Relaxed structures: BiSbGa2Te6

Biaxial strain was applied to a sheet of BiSbGa2Te6 in its plane. Positive strain is tensile. Only the atoms relaxed in the strained cells.

A sheet of BiSbGa2Te6, relaxed in PBE (VASP):
10
Lattice="4.3213 0.0058 0 -0.0093 6.9782 0 0 0 21.138" pbc="T T F"
Te 2.151 6.896 6.156
Te -0.004 3.255 6.721
Ga -0.008 5.763 7.417
Bi 2.158 1.798 8.468
Te -0.009 6.846 9.839
Te 2.156 3.553 11.396
Sb -0.002 1.706 12.705
Ga 2.154 4.747 13.758
Te 2.16 0.286 14.425
Te -0.005 3.545 14.962

A sheet of BiSbGa2Te6, +1.5% biaxial strain in its plane, relaxed in PBE (VASP):
10
Lattice="4.3861 0.0059 0 -0.0095 7.0826 0 0 0 21.138" pbc="T T F"
Te 2.184 6.923 6.218
Te -0.004 3.282 6.803
Ga -0.008 5.808 7.478
Bi 2.191 1.78 8.493
Te -0.009 6.959 9.874
Te 2.188 3.604 11.363
Sb -0.002 1.778 12.673
Ga 2.187 4.856 13.704
Te 2.193 0.311 14.34
Te -0.005 3.666 14.902

A sheet of BiSbGa2Te6, +3% biaxial strain in its plane, relaxed in PBE (VASP):
10
Lattice="4.4509 0.006 0 -0.0096 7.1873 0 0 0 21.138" pbc="T T F"
Te 2.216 6.962 6.273
Te -0.004 3.321 6.877
Ga -0.008 5.864 7.527
Bi 2.223 1.774 8.511
Te -0.009 7.084 9.895
Te 2.221 3.638 11.342
Sb -0.002 1.836 12.655
Ga 2.219 4.958 13.652
Te 2.225 0.324 14.267
Te -0.005 3.784 14.849

A sheet of BiSbGa2Te6, +6% biaxial strain in its plane, relaxed in PBE (VASP):
10
Lattice="4.5805 0.0061 0 -0.0099 7.3966 0 0 0 21.138" pbc="T T F"
Te 2.281 7.116 6.339
Te -0.005 3.477 6.984
Ga -0.008 6.048 7.578
Bi 2.288 1.841 8.498
Te 0 0.018 9.877
Te 2.285 3.628 11.364
Sb -0.003 1.876 12.659
Ga 2.283 5.085 13.606
Te 2.29 0.271 14.157
Te -0.005 3.939 14.785
